AgInSiSe4 (I-4)

The starting structure is a calculated one, made by putting other elements into a structure from the Materials Project or the Crystallography Open Database and relaxing it with the learned potential PET-OMat.

We optimised the atoms and lattice with plane-wave r2SCAN in our DFT code, keeping the symmetry. For comparison we relaxed it with the hybrid HSE06 (VASP) and PBEsol (our DFT code).

Computing times, on virtual CPUs of a shared AMD EPYC server
Method | k-points | One run
r2SCAN (our DFT code) | 7×7×7 | 1.7 min on 1 CPU
PBEsol (our DFT code) | 7×7×7 | 64 s on 1 CPU
MS1 (VASP) | 7×7×7 | not given
r2SCAN+SOC (our DFT code) | 7×7×7 | 94 s on 2 CPUs
RS-DDH (VASP) | 4×4×4 | not given
HSE06 (VASP) | 3×3×3 | not given
One run is the wall time to compute the 7-atom cell from scratch, at fixed geometry with those k-points, plus any analysis of its bands, orbitals and charges, which differs between methods. One run of RS-DDH (VASP) leaves out the run for its permittivity. Semilocal runs correct the energies, forces and stresses of HSE06 (VASP) for a coarse k-mesh, and a single run's time leaves them out.

The HSE06 k-mesh is coarse, which can put its gap about 0.05 eV off.

The crystal is tetragonal (I-4). Its primitive cell in POSCAR format:
AgInSiSe4
1.0
-2.9056 2.9056 5.4012
2.9056 -2.9056 5.4012
2.9056 2.9056 -5.4012
Si Se Ag In
1 4 1 1
Direct
0.5 0.5 0
0.429 0.8723 0.0468
0.1277 0.1745 0.5567
0.8255 0.3822 0.9532
0.6178 0.571 0.4433
0 0 0
0.25 0.75 0.5

In has 4 Se at 2.62 Å; Si has 4 Se at 2.29 Å; Ag has 4 Se at 2.68 Å.

At 0 K, r2SCAN finds no imaginary vibration at the zone centre.

Property | Method and value
Band gap (eV) | r2SCAN gives 1.69, HSE06 gives 2.28, PBEsol gives 1.15
Formation energy (eV/atom) | r2SCAN gives −0.535, HSE06 gives −0.539, PBEsol gives −0.405
Volume per atom (Å³) | r2SCAN gives 26.06, HSE06 gives 26.26, PBEsol gives 24.85
Mean static permittivity | r2SCAN gives 9.9
Bulk modulus (GPa) | PBEsol gives 35
Harmonic-mean electron mass (m_e) | r2SCAN gives 0.199, HSE06 gives 0.201, PBEsol gives 0.140

In r2SCAN the valence edge is mainly Se p; the conduction edge is mainly Se p and In s.